Relaxed structures: W3MoSe7Te

Shear strain was applied to W3MoSe7Te between [001] and [010]. The strain is the decrease of the right angle between them, in hundredths of a radian. Indices refer to the conventional cell of the ordered crystal (Cm). Only the atoms relaxed in the strained cells.

W3MoSe7Te (Cm), +1.12% shear strain between [001] and [010], relaxed in rVV10:
12
Lattice="0.0189 3.3838 0 -5.8523 -0.0328 0 2.9117 -1.6755 13.3685" pbc="T T T"
Se -1.957 -0.004 1.598
Se -4.859 1.67 1.556
W -0.934 1.689 3.247
Mo -3.932 -0.021 3.258
Se 0.983 1.703 4.945
Te -1.957 -0.004 5.165
Se -3.912 -0.028 8.385
Se -0.964 1.68 8.39
W -1.957 -0.013 10.07
W 0.983 1.695 10.076
Se 1.948 0.005 11.762
Se -0.972 1.68 11.758

W3MoSe7Te (Cm), +2.25% shear strain between [001] and [010], relaxed in rVV10:
12
Lattice="0.0381 3.3838 0 -5.8523 -0.0658 0 2.9021 -1.659 13.3685" pbc="T T T"
Se -1.957 -0.007 1.598
Se -4.85 1.649 1.556
W -0.925 1.687 3.247
Mo -3.932 -0.041 3.258
Se 0.993 1.714 4.945
Te -1.958 -0.007 5.165
Se -3.912 -0.057 8.385
Se -0.954 1.668 8.39
W -1.957 -0.027 10.07
W 0.993 1.698 10.076
Se 1.948 0.009 11.762
Se -0.962 1.668 11.758

W3MoSe7Te (Cm), +3.38% shear strain between [001] and [010], relaxed in rVV10:
12
Lattice="0.0572 3.3838 0 -5.8523 -0.0989 0 2.8926 -1.6425 13.3685" pbc="T T T"
Se -1.957 -0.011 1.598
Se -4.841 1.627 1.557
W -0.916 1.683 3.247
Mo -3.932 -0.062 3.258
Se 1.001 1.724 4.945
Te -1.958 -0.012 5.165
Se -3.911 -0.085 8.385
Se -0.944 1.657 8.39
W -1.956 -0.039 10.07
W 1.003 1.702 10.076
Se 1.949 0.014 11.762
Se -0.952 1.657 11.758
